Relaxed structures: Sn5ZnO6

Sheets with different numbers of (001) layers were taken from layered Sn5ZnO6, stacked as in the bulk. Indices refer to the conventional cell of the ordered crystal (Pmm2). Each sheet stands free in vacuum, and its atoms and in-plane lattice relaxed.

A sheet of Sn5ZnO6 (Pmm2), 1 layer, relaxed in PBE+D3(BJ) (VASP):
12
Lattice="10.9818 0 0 0 4.0262 0 0 0 15.3249" pbc="T T F"
Sn 3.492 0 6.418
Sn 7.489 0 6.418
Sn 0 0 6.649
O 5.491 0 7.424
O 3.56 2.013 7.494
O 7.421 2.013 7.494
O 0 2.013 7.742
O 1.821 0 7.897
O 9.16 0 7.897
Zn 5.491 2.013 7.881
Sn 1.884 2.013 8.941
Sn 9.097 2.013 8.941

A sheet of Sn5ZnO6 (Pmm2), 2 layers, relaxed in PBE+D3(BJ) (VASP):
24
Lattice="11.5882 0 0 0 3.8361 0 0 0 20.0376" pbc="T T F"
Sn 3.762 0 6.418
Sn 7.826 0 6.418
Sn 0 0 6.489
O 5.794 0 7.386
O 3.814 1.918 7.61
O 7.774 1.918 7.61
O 1.899 0 7.673
O 9.689 0 7.673
O 0 1.918 7.663
Zn 5.794 1.918 8.006
Sn 1.928 1.918 8.824
Sn 9.66 1.918 8.824
Sn 3.756 0 11.232
Sn 7.832 0 11.232
Sn 0 0 11.307
O 5.794 0 12.237
O 3.811 1.918 12.413
O 7.778 1.918 12.413
O 1.915 0 12.476
O 9.673 0 12.476
O 0 1.918 12.496
Zn 5.794 1.918 12.777
Sn 1.94 1.918 13.645
Sn 9.648 1.918 13.645
